Relaxed structures: Sc2Mn2Ni3Rh

In Sc2Mn2Ni3Rh, every Rh atom was replaced by Co or Ru. Each began in the structure of Sc2Mn2Ni3Rh, and the atoms and the lattice relaxed within its symmetry.

Sc2Mn2CoNi3 (Fmmm), spin-polarized, relaxed in PBEsol (doubtful: it relaxed to a cell whose proportions differ from the given one's by over 8%):
{"group": "Fmmm", "cell": {"a": 6.523, "b": 7.998, "c": 8.036}, "sites": [["Co", "4b", 0, 0, 0.5], ["Mn", "8d", 0.25, 0, 0.25], ["Ni", "4a", 0, 0, 0], ["Ni", "8c", 0, 0.25, 0.25], ["Sc", "8e", 0.25, 0.25, 0]]}

Sc2Mn2CoNi3 (Fmmm), spin-polarized, relaxed in HSE06:
{"group": "Fmmm", "cell": {"a": 6.335, "b": 8.523, "c": 8.56}, "sites": [["Co", "4a", 0, 0, 0], ["Mn", "8e", 0.25, 0.25, 0], ["Ni", "4b", 0, 0, 0.5], ["Ni", "8c", 0, 0.25, 0.25], ["Sc", "8d", 0.25, 0, 0.25]]}

Sc2Mn2Ni3Ru (Fmmm), spin-polarized, relaxed in PBEsol:
{"group": "Fmmm", "cell": {"a": 6.434, "b": 8.182, "c": 8.278}, "sites": [["Mn", "8d", 0.25, 0, 0.25], ["Ni", "4a", 0, 0, 0], ["Ni", "8c", 0, 0.25, 0.25], ["Ru", "4b", 0, 0, 0.5], ["Sc", "8e", 0.25, 0.25, 0]]}

Sc2Mn2Ni3Ru (Fmmm), spin-polarized, relaxed in HSE06:
{"group": "Fmmm", "cell": {"a": 6.345, "b": 8.467, "c": 8.761}, "sites": [["Mn", "8d", 0.25, 0, 0.25], ["Ni", "4a", 0, 0, 0], ["Ni", "8c", 0, 0.25, 0.25], ["Ru", "4b", 0, 0, 0.5], ["Sc", "8e", 0.25, 0.25, 0]]}
